Crystal record: MgHfPb2O6 (F-43m)

MgHfPb2O6 was derived from CaZrPb2O6 (F-43m; itself made from SrCaZrSnO6 by substitution) by replacing Zr by Hf, then replacing Ca by Mg.

The geometry is from HSE06 (VASP, 520 eV cutoff) under symmetry constraints. Values from r2SCAN (VASP) follow a separate relaxation.

Computing times, on virtual CPUs of a shared AMD EPYC server
Method | k-points | One run
HSE06 (VASP) | 2×2×2 | not given
r2SCAN (VASP) | 5×5×5 | not given
r2SCAN+rVV10 (our DFT code) | 5×5×5 | 13 s on 1 CPU
DD-RSH-CAM (our DFT code) | 3×3×3 | 60 s on 1 CPU
RPA@r2SCAN (VASP) | n/a | not given
HSE06+BSE (VASP) | 5×5×5 | not given
One run is the wall time to compute the 10-atom cell from scratch, at fixed geometry with those k-points, plus any analysis of its bands, orbitals and charges, which differs between methods. One run of DD-RSH-CAM (our DFT code) leaves out the run for its permittivity. Semilocal runs correct the energies, forces and stresses of HSE06 (VASP) for a coarse k-mesh, and a single run's time leaves them out. The time of a method with +BSE in its name includes its semilocal bands and screening, but not the run whose gap it borrows. The RPA's time for a cell covers about twenty starts of its program, on the primitive cell and several k-meshes, which count as one run.

A machine-learned potential finds that this structure, once disturbed, distorts and gains at least 286 meV per atom. Spin-orbit coupling is left out of the properties listed below, though the crystal holds Pb. Optical values are for the mean permittivity over polarisations, from direct transitions, broadened by 0.1 eV or more, and lack excitons, local fields and phonons. They have a k-mesh of their own (10×10×10), which can leave them a few per cent off. For HSE06 they come from its own bands, often on a coarser mesh. The onset of absorption is not the band gap. In tests on known crystals, it was typically 23% too low in PBEsol and 8% too low in r2SCAN, but 9% too high with the hybrid HSE06. The HSE06 k-mesh is coarse, which can put its gap about 0.1 eV off.

The crystal is cubic (F-43m). Its primitive cell in extended XYZ format, in Å:
10
Lattice="0 4.1238 4.1238 4.1238 0 4.1238 4.1238 4.1238 0" pbc="T T T"
O 2.095 4.124 4.124
O 6.153 4.124 4.124
O 4.124 4.124 2.095
O 4.124 4.124 6.153
O 4.124 6.153 4.124
O 4.124 2.095 4.124
Mg 6.186 6.186 6.186
Hf 4.124 4.124 4.124
Pb 2.062 2.062 2.062
Pb 0 0 0

At 0 K, the machine-learned potential MACE-MPA-0 finds it unstable, with imaginary vibration at the zone centre (down to 271i cm⁻¹). The RPA's numerical error is about 5 meV per atom in a crystal with a clear gap and 15 in one without, or at times three times that, so it doesn't resolve smaller differences. In RPA@r2SCAN (VASP), at the HSE06 geometry, this crystal's formation energy from the elements is −1.857 eV/atom.

Property | Method and value
Band gap (eV) | HSE06 gives 2.68, r2SCAN gives 2.01
Formation energy (eV/atom) | HSE06 gives −1.735, r2SCAN gives −1.915
Volume per atom (Å³) | HSE06 gives 14.03, r2SCAN gives 14.17
Onset of strong absorption (10 per μm), in eV | HSE06 gives 4.54, r2SCAN gives 3.59

In HSE06 the gap is direct; the valence edge is mainly O p; the conduction edge is mainly Mg s. The hybrid DD-RSH-CAM in our DFT code disagrees on the band gap, giving 3.55 eV. GAM typically makes a semiconductor's gap 0.7 eV too narrow. GAM in the program VASP disagrees on the band gap, giving 1.16 eV.